Computed properties of WIr2Ni (I4/mmm)

WIr2Ni was derived from WCo2Ni (I4/mmm) by replacing Co by Ir.

The geometry is from r2SCAN (our DFT code, 500 eV cutoff) under symmetry constraints. Values from the hybrid HSE06 (our DFT code) and PBEsol (our DFT code) follow a separate relaxation.

Computing times, on virtual CPUs of a shared AMD EPYC server
Method | k-points | One run
r2SCAN (our DFT code) | 15×15×15 | 62 s on 1 CPU
r2SCAN (VASP) | 15×15×15 | not given
PBEsol (our DFT code) | 15×15×15 | 44 s on 1 CPU
SCAN (VASP) | 15×15×15 | not given
HSE06 (our DFT code) | 12×12×12 | 37 s on 8 CPUs
HISS (our DFT code) | 12×12×12 | 33 s on 8 CPUs
RPA@r2SCAN (VASP) | n/a | not given
One run is the wall time to compute the 4-atom cell from scratch, at fixed geometry with those k-points, plus any analysis of its bands, orbitals and charges, which differs between methods. The RPA's time for a cell covers about twenty starts of its program, on the primitive cell and several k-meshes, which count as one run.

The properties listed below are for a state with no moment on Ni. HSE06 tends to make a metal's bands too wide and its moments too large, so a GGA is often nearer to measurement. The density of states is a broadened average over interpolated bands, and can be 20% or more from the value at the Fermi level itself.

Property | r2SCAN | HSE06 | PBEsol
Formation energy (eV/atom) | −0.246 | −0.247 | −0.248
Volume per atom (Å³) | 13.71 | 13.57 | 13.56
Bulk modulus (GPa) | n/a | n/a | 343
Density of states at E_F (states/eV per atom) | 0.86 | 0.54 | 0.89
Shear modulus (GPa) | n/a | n/a | 163
Debye temperature from elasticity (K) | n/a | n/a | 407

It has no band gap in r2SCAN, and the states at the Fermi level are mainly Ir d and Ni d. It has none in HSE06 or HISS either. The machine-learned potential SevenNet-0 disagrees on the shear modulus, giving 75 GPa. VdW-DF2 in the program VASP disagrees on the volume per atom, giving 15.09 Å³.

At 0 K, r2SCAN finds no imaginary vibration at the zone centre. The RPA's numerical error is about 5 meV per atom in a crystal with a clear gap and 15 in one without, or at times three times that, so it doesn't resolve smaller differences. Its formation energies count from magnetic elements whose own energies can be 0.1 to 0.2 eV per atom off. In RPA@r2SCAN (VASP), at the r2SCAN geometry, this crystal's formation energy from the elements is −0.234 eV/atom.

The crystal is tetragonal (I4/mmm). Its primitive cell in JSON:
{"lattice_angstrom": [[-1.927, 1.927, 3.691], [1.927, -1.927, 3.691], [1.927, 1.927, -3.691]], "species": ["Ir", "Ir", "Ni", "W"], "fractional": [[0.75, 0.25, 0.5], [0.25, 0.75, 0.5], [0.5, 0.5, 0.0], [0.0, 0.0, 0.0]]}